Tetragonal AlSiTaO6 from first principles

This crystal was built from ScGeTaO6 (P42nm) by replacing Sc by Al, then replacing Ge by Si.

Method
VASP relaxed the cell in r2SCAN, with PBE PAW potentials (O, Al, Si, Ta_pv), a 520 eV cutoff, Gaussian smearing of 0.02 eV. That geometry also served for G0W0@r2SCAN (VASP). A copy was also relaxed with PBEsol (Quantum ESPRESSO).

Computing times, on virtual CPUs of a shared AMD EPYC server
Method | k-points | One run
r2SCAN (VASP) | 5×5×3 | not given
PBEsol (Quantum ESPRESSO) | 5×5×3 | 2.7 min on 2 CPUs
mBJ (VASP) | 5×5×3 | not given
TM (VASP) | 5×5×3 | not given
HSE06 (VASP) | 3×3×2 | not given
DD-r2SCANH (VASP) | 3×3×2 | not given
G0W0@r2SCAN (VASP) | 3×3×2 | not given
evGW@r2SCAN (VASP) | 3×3×2 | not given
G0W0+BSE (VASP) | 5×5×3 | not given
One run is the wall time to compute the 18-atom cell from scratch, at fixed geometry with those k-points, plus any analysis of its bands, orbitals and charges, which differs between methods. One run of DD-r2SCANH (VASP) leaves out the run for its permittivity. The time of a method with +BSE in its name includes its semilocal bands and screening, but not the run whose gap it borrows.

The G0W0@r2SCAN gap is rough, as its basis and k-mesh aren't fully converged.

Properties
Method | Band gap (eV) | Formation energy (eV/atom) | Volume per atom (Å³) | Harmonic-mean electron mass (m_e)
r2SCAN | 2.91 | −3.081 | 9.44 | 0.981
G0W0@r2SCAN | 4.41 | n/a | n/a | n/a
PBEsol | 2.38 | −2.889 | 9.47 | 0.915

In r2SCAN the gap is direct; the valence edge is mainly O p; the conduction edge is mainly Ta d. evGW@r2SCAN tends to overestimate gaps. The self-consistent evGW@r2SCAN in the program VASP gives a band gap of 5.11 eV. Excitons were added by the Bethe-Salpeter equation (G0W0+BSE, in VASP), on r2SCAN bands moved rigidly to the gap of G0W0@r2SCAN. In tests, such excitons' binding energies lay 10 to 90% above those of published calculations. The ions are held still. In a polar crystal their screening weakens the real binding, at times severalfold if it is well under 1 eV. The equation's k-mesh and limited bands can put its refractive index 5% off, or 10% near the absorption edge. Too narrow a borrowed gap puts the excitons too low by as much, and an index too high. In G0W0+BSE, the lowest direct exciton's binding energy is 0.68 eV and the mean refractive index at 589 nm is 2.03. The binding energy counts from the smallest direct gap, and that exciton is dark or weak.

Stability
At 0 K, the machine-learned potential MACE-MPA-0 finds no imaginary vibration in a supercell of 72 atoms.

Structure
data_AlSiTaO6
_symmetry_space_group_name_H-M 'P42nm'
_symmetry_Int_Tables_number 102
_cell_length_a 4.447
_cell_length_b 4.447
_cell_length_c 8.588
_cell_angle_alpha 90
_cell_angle_beta 90
_cell_angle_gamma 90
loop_
_atom_site_label
_atom_site_fract_x
_atom_site_fract_y
_atom_site_fract_z
O1 0.1938 0.1938 0.4825
O2 0.1837 0.1837 0.1717
O3 0.2109 0.2109 0.833
Al1 0 0 0.9987
Si1 0 0 0.3293
Ta1 0 0 0.6658